Relaxed structures: SnPtS4

In SnPtS4, one S atom in 16 (next to 3 Pt) was replaced by As, Sb or I. All runs used one cell of 24 atoms, in which the atoms and the lattice relaxed.

SnPtS4 (P-3m1), relaxed in r2SCAN+D3(BJ) (VASP):
{"group": "P-3m1", "cell": {"a": 3.597, "c": 11.145}, "sites": [["Pt", "1b", 0, 0, 0.5], ["S", "2d", "1/3", "2/3", 0.1331], ["S", "2d", "1/3", "2/3", 0.6077], ["Sn", "1a", 0, 0, 0]]}

As substituting for S (next to 3 Pt) in SnPtS4 (P-3m1), 1 in 16, spin-polarized, relaxed in r2SCAN+D3(BJ) (VASP):
{"group": "P3m1", "cell": {"a": 7.257, "c": 10.837}, "sites": [["As", "1a", 0, 0, 0.3816], ["Pt", "1c", "2/3", "1/3", 0.4946], ["Pt", "3d", 0.169, 0.3381, 0.495], ["S", "1a", 0, 0, 0.8673], ["S", "1b", "1/3", "2/3", 0.1385], ["S", "1b", "1/3", "2/3", 0.6214], ["S", "3d", 0.0026, 0.5013, 0.3879], ["S", "3d", 0.33, 0.165, 0.1409], ["S", "3d", 0.3307, 0.1654, 0.6018], ["S", "3d", 0.5013, 0.0025, 0.8685], ["Sn", "1c", "2/3", "1/3", 0.0061], ["Sn", "3d", 0.1668, 0.3335, 0.0028]]}

As substituting for S (next to 3 Pt) in SnPtS4 (P-3m1), 1 in 16, spin-polarized, relaxed in PBE+D3(BJ) (VASP) (doubtful):
{"group": "P3m1", "cell": {"a": 7.307, "c": 10.223}, "sites": [["As", "1a", 0, 0, 0.371], ["Pt", "1c", "2/3", "1/3", 0.495], ["Pt", "3d", 0.169, 0.338, 0.4955], ["S", "1a", 0, 0, 0.8579], ["S", "1b", "1/3", "2/3", 0.147], ["S", "1b", "1/3", "2/3", 0.6282], ["S", "3d", 0.0031, 0.5015, 0.3842], ["S", "3d", 0.3279, 0.164, 0.1508], ["S", "3d", 0.3297, 0.1649, 0.606], ["S", "3d", 0.5012, 0.0024, 0.8592], ["Sn", "1c", "2/3", "1/3", 0.0067], ["Sn", "3d", 0.1668, 0.3336, 0.0023]]}

Sb substituting for S (next to 3 Pt) in SnPtS4 (P-3m1), 1 in 16, relaxed in r2SCAN+D3(BJ) (VASP):
{"group": "P3m1", "cell": {"a": 7.301, "c": 10.761}, "sites": [["Pt", "1c", "2/3", "1/3", 0.4974], ["Pt", "3d", 0.1711, 0.3423, 0.4989], ["S", "1a", 0, 0, 0.8661], ["S", "1b", "1/3", "2/3", 0.1376], ["S", "1b", "1/3", "2/3", 0.6328], ["S", "3d", 0.0045, 0.5022, 0.3923], ["S", "3d", 0.3293, 0.1646, 0.603], ["S", "3d", 0.3312, 0.1656, 0.1399], ["S", "3d", 0.5003, 0.0005, 0.8656], ["Sb", "1a", 0, 0, 0.3623], ["Sn", "1c", "2/3", "1/3", 0.001], ["Sn", "3d", 0.167, 0.3341, 0.0011]]}

Sb substituting for S (next to 3 Pt) in SnPtS4 (P-3m1), 1 in 16, relaxed in PBE+D3(BJ) (VASP):
{"group": "P3m1", "cell": {"a": 7.344, "c": 10.27}, "sites": [["Pt", "1c", "2/3", "1/3", 0.4985], ["Pt", "3d", 0.1712, 0.3425, 0.5006], ["S", "1a", 0, 0, 0.8578], ["S", "1b", "1/3", "2/3", 0.1445], ["S", "1b", "1/3", "2/3", 0.6387], ["S", "3d", 0.0002, 0.5001, 0.8566], ["S", "3d", 0.0046, 0.5023, 0.3899], ["S", "3d", 0.3293, 0.1646, 0.6075], ["S", "3d", 0.3301, 0.165, 0.1475], ["Sb", "1a", 0, 0, 0.3558], ["Sn", "1c", "2/3", "1/3", 0.9987], ["Sn", "3d", 0.1672, 0.3343, 0]]}

I substituting for S (next to 3 Pt) in SnPtS4 (P-3m1), 1 in 16, spin-polarized, relaxed in r2SCAN+D3(BJ) (VASP):
{"group": "P3m1", "cell": {"a": 7.248, "c": 11.486}, "sites": [["I", "1a", 0, 0, 0.3636], ["Pt", "1c", "2/3", "1/3", 0.5114], ["Pt", "3d", 0.1692, 0.3384, 0.5133], ["S", "1a", 0, 0, 0.8641], ["S", "1b", "1/3", "2/3", 0.1217], ["S", "1b", "1/3", "2/3", 0.6202], ["S", "3d", 0.0017, 0.5009, 0.4089], ["S", "3d", 0.0023, 0.5011, 0.8622], ["S", "3d", 0.3325, 0.1662, 0.6146], ["S", "3d", 0.337, 0.1685, 0.1194], ["Sn", "1c", "2/3", "1/3", 0.9874], ["Sn", "3d", 0.1669, 0.3339, 0.9921]]}

I substituting for S (next to 3 Pt) in SnPtS4 (P-3m1), 1 in 16, spin-polarized, relaxed in PBE+D3(BJ) (VASP):
{"group": "P3m1", "cell": {"a": 7.291, "c": 10.812}, "sites": [["I", "1a", 0, 0, 0.3593], ["Pt", "1c", "2/3", "1/3", 0.5109], ["Pt", "3d", 0.1703, 0.3405, 0.5136], ["S", "1a", 0, 0, 0.8562], ["S", "1b", "1/3", "2/3", 0.1318], ["S", "1b", "1/3", "2/3", 0.6293], ["S", "3d", 0.0021, 0.501, 0.4033], ["S", "3d", 0.0056, 0.5028, 0.8518], ["S", "3d", 0.3329, 0.1665, 0.6196], ["S", "3d", 0.3388, 0.1694, 0.1285], ["Sn", "1c", "2/3", "1/3", 0.9836], ["Sn", "3d", 0.167, 0.3341, 0.9928]]}
